CsCrGeO4 (Pna21)

The starting structure is that of CsFeSiO4 (Pna21), with Fe replaced by Cr, and Si replaced by Ge.

VASP relaxed the atoms and the lattice in PBE+U, with PBE PAW potentials (O, Cr_pv, Ge_d, Cs_sv), a 520 eV cutoff, Gaussian smearing of 0.05 eV, U = 3.7 eV on Cr d and 3×3×4 k-points along the computed cell's own vectors. r2SCAN was run once at that geometry, with no U, from the same starting spins. Its potential for Cr has the 3p shell in the core. The spins are collinear and spin–orbit coupling is left out, so no moment has an orbital part. An atom's moment is the part within a sphere round it, so the atoms' moments needn't add up to the cell's. In a test, such moments on V to Ni lay typically 0.2 to 0.4 μB from measured ordered moments. In a test, a search of spin orders like the one below ended with antiparallel spins for three in four known antiferromagnets, and with parallel ones for seven in eight ferromagnets.

Computing times, on virtual CPUs of a shared Intel Xeon server
Method | k-points | Work | Runs | Total CPU time
PBE+U (VASP) | 3×3×4 | 1 cell of 28 atoms, relaxed | 9 | 8.8 h
r2SCAN (VASP) | 3×3×4 | 1 cell of 28 atoms, fixed geometry | 1 | 94 min
A total includes any relaxation, mostly from another method's geometry, and further runs for band edges, spin states, other properties or references, whose cells and meshes can differ.

The PBE+U formation energy is against the pure elements, each relaxed by the same method but with no U on Cr. It includes the fitted corrections of Wang et al. (2021) that the Materials Project uses: −0.687 eV for each O and −1.999 eV for each Cr. In a test on known compounds, such values lay typically 0.05 eV per atom from measured enthalpies, and over 0.18 in one case of ten. It doesn't show whether the crystal is stable against other compounds.

The crystal is orthorhombic, Pna21 (No. 33), with a = 9.411 Å, b = 9.564 Å, c = 5.831 Å. These and the sites are of the conventional cell, and the computed one has 28 atoms.

Element | Site | Position | Spin moment in PBE+U (μB) | Spin moment in r2SCAN (μB)
O | 4a | 0.0101, 0.0646, 0.0562 | 0.00 | 0.02
O | 4a | 0.2472, 0.4589, 0.2668 | −0.02 | 0.00
O | 4a | 0.2816, 0.0310, 0.2396 | 0.00 | 0.02
O | 4a | 0.2333, 0.2456, 0.8696 | −0.01 | 0.01
Cr | 4a | 0.1832, 0.9168, 0.4684 | 2.89 | 2.79
Ge | 4a | 0.1923, 0.0774, 0.9809 | 0.02 | 0.03
Cs | 4a | 0.0021, 0.3013, 0.4905 | 0.00 | 0.00

Net spin moment of the 28-atom cell: PBE+U gives 12.00 μB, r2SCAN gives 12.00 μB
Formation energy: PBE+U gives −2.070 eV/atom
Volume: PBE+U gives 18.74 Å³ per atom

In PBE+U the state given has parallel spins, and a gap at the computed k-points. Its spins started with sizes of 4 μB on Cr. The crystal was first relaxed from a start with parallel spins, and two other patterns of signs were then tried at that geometry. The first state is the one given. The nearest other had antiparallel spins that cancel, and lay 3 meV per atom of Cr above it. So small a difference leaves the true order open. The relaxation kept the symmetry of the atoms and their starting spins. Any distortions of under 0.02 Å were then averaged out.